Crystal record: CoPt6Al (P4/mmm)

The starting structure is a calculated one from the Alexandria database (agm005756591).

Method
The geometry is from r2SCAN (VASP, 450 eV cutoff) under symmetry constraints. Single-point runs followed with TM (VASP). Values from PBEsol (VASP) and the machine-learned potential PET-OMat-S follow a separate relaxation.

Computing times, on virtual CPUs of a shared Intel Xeon server
Method | k-points | One run
r2SCAN (VASP) | 8×8×2 | not given
r2SCAN (GPAW) | 8×8×2 | 23 min on 8 CPUs
PBEsol (VASP) | 8×8×2 | not given
TM (VASP) | 8×8×2 | not given
PET-OMat-S | n/a | under 1 s on 1 CPU
PBEsol+DMFT (w2dynamics) | 10×10×4 | not given
One run is the wall time to compute the 16-atom cell from scratch, at fixed geometry with those k-points, plus any analysis of its bands, orbitals and charges, which differs between methods. DMFT's k-points and times are for primitive cells, which can have fewer atoms, and one run covers its bands and all the iterations of its loop.

r2SCAN tends to overstate a metal's moments. TM is Tao and Mo's meta-GGA, which comes from an expansion of the density matrix. The density of states is a broadened average over interpolated bands, and can be 20% or more from the value at the Fermi level itself. Bulk CoPt6Al was computed with one antiparallel order, which can lower its symmetry. At its relaxed geometry under PBEsol, the parallel order ends about 35 meV per magnetic atom higher, and no other order was tried.

Structure
{"space_group": "P4/mmm (No. 123)", "abc_angstrom": [3.878, 3.878, 7.788], "angles": [90, 90, 90], "sites": [["Al", "1b", 0, 0, 0.5], ["Co", "1a", 0, 0, 0], ["Pt", "1c", 0.5, 0.5, 0], ["Pt", "1d", 0.5, 0.5, 0.5], ["Pt", "4i", 0, 0.5, 0.2495]]}

Stability
At 0 K, PET-OMat-S finds no imaginary vibration in a supercell of 64 atoms.

Properties
Property | r2SCAN | PBEsol | PET-OMat-S | TM
Formation energy (eV/atom) | −0.423 | −0.362 | −0.361 | n/a
Volume per atom (Å³) | 14.64 | 14.32 | 14.85 | n/a
Bulk modulus (GPa) | n/a | n/a | 214 | n/a
Density of states within 0.4 eV of E_F (states/eV per atom) | 0.73 | 1.01 | n/a | 0.87

It has no band gap in r2SCAN, and the states at the Fermi level are mainly Pt d. Dynamical mean-field theory (PBEsol+DMFT in w2dynamics; U = 7.3 eV and J = 0.88 eV on Co d) describes the paramagnet at 600 K. Such results depend on U and J. The paramagnet is a bad metal, in which d electrons of Co scatter too strongly to form quasiparticles, so it has no mass enhancement. It has unscreened d moments of up to 1.7 μB.